Orthorhombic Sc3RhGaAl2SnGe from first principles

This crystal was built from Sc3RhGaAl2Ge2 (Amm2) by replacing 50% of the Ge by Sn in an ordered pattern, then rearranging the Sn and Ge atoms into a pattern of space group Imm2.

How was it computed?
The geometry is from r2SCAN (our DFT code, 500 eV cutoff) under symmetry constraints. Single-point runs followed with the hybrid HSE06 (our DFT code). Values from the machine-learned potential PET-MAD-S 1.6 follow a separate relaxation.

Computing times, on virtual CPUs of a shared AMD EPYC server
Method | k-points | One run
r2SCAN (our DFT code) | 6×5×5 | 2.2 min on 2 CPUs
r2SCAN (VASP) | 6×5×5 | not given
r2SCAN+rVV10 (our DFT code) | 6×5×5 | 1.8 min on 2 CPUs
HSE06 (our DFT code) | 6×5×5 | 2 min on 12 CPUs
PET-MAD-S 1.6 | n/a | under 1 s on 1 CPU
One run is the wall time to compute the 18-atom cell from scratch, at fixed geometry with those k-points, plus any analysis of its bands, orbitals and charges, which differs between methods.

HSE06 tends to make a metal's bands too wide and its moments too large, so a GGA is often nearer to measurement. The density of states is a broadened average over interpolated bands, and can be 20% or more from the value at the Fermi level itself. The k-mesh alone can make changes of about 3% in the density of states, so its trend here is hardly resolved.

Where are the atoms?
Orthorhombic, Imm2 (No. 44), with a = 8.238 Å, b = 11.713 Å, c = 6.836 Å
Al 4d (0, 0.1136, 0.540), 4d (0, 0.3832, 0.055)
Sc 4c (0.235, 0, 0.256), 8e (0.251, 0.2977, 0.367)
Ga 2a (0, 0, 0.900), 2b (0, 1/2, 0.389)
Sn 4d (0, 0.3353, 0.665)
Ge 4d (0, 0.1694, 0.164)
Rh 4c (0.249, 0, 0.658)

What does the calculation predict?
Method | Formation energy (eV/atom) | Volume per atom (Å³) | Bulk modulus (GPa) | Density of states within 0.4 eV of E_F (states/eV per atom)
r2SCAN | −0.821 | 18.32 | n/a | 0.33
HSE06 | n/a | n/a | n/a | 0.26
PET-MAD-S 1.6 | −0.815 | 18.39 | 92 | n/a

It has no band gap in r2SCAN, and the states at the Fermi level are mainly Sc d. It has none in HSE06 either.

What is known of its stability?
At 0 K, PET-MAD-S 1.6 finds no imaginary vibration in a supercell of 36 atoms. In r2SCAN another ordering, of space group Pm, lies 6 meV/atom lower.